Trigonal CrPtSe4 from first principles

The starting structure is that of PtSe2 (P-3m1), with 1/2 of the Pt replaced by Cr in one ordered arrangement.

How was it computed?
rev-vdW-DF2: plane-wave DFT (VASP), gave the structure

Computing times, on virtual CPUs of a shared server
Method | k-points | One run
rev-vdW-DF2 (VASP) | 11×11×3 | 3.6 min on 2 CPUs
r2SCAN+rVV10 (VASP) | 11×11×3 | 33 min on 2 CPUs
One run is the wall time to compute the 6-atom cell from scratch, at fixed geometry with those k-points, plus any analysis of its bands, orbitals and charges, which differs between methods.

The density of states is a broadened average over interpolated bands, and can be 20% or more from the value at the Fermi level itself. Bulk CrPtSe4 was computed with parallel spins. At its relaxed geometry under rev-vdW-DF2, one antiparallel start ends about 100 meV per magnetic atom higher, and no other order was tried.

Where are the atoms?
The crystal is trigonal (P-3m1). Its primitive cell in POSCAR format:
CrPtSe4
1.0
3.6786 0 0
-1.8393 3.1858 0
0 0 10.4948
Cr Se Pt
1 4 1
Direct
0 0 0.5
0.6667 0.3333 0.3714
0.3333 0.6667 0.1286
0.6667 0.3333 0.8714
0.3333 0.6667 0.6286
0 0 0

What does the calculation predict?
Formation energy (eV/atom): rev-vdW-DF2 gives −0.404
Spin moment per atom (μB): rev-vdW-DF2 gives 0.40
Volume per atom (Å³): rev-vdW-DF2 gives 20.50
Density of states at E_F (states/eV per atom): rev-vdW-DF2 gives 0.37

It has no band gap in rev-vdW-DF2, and the states at the Fermi level are mainly Se p and Cr d.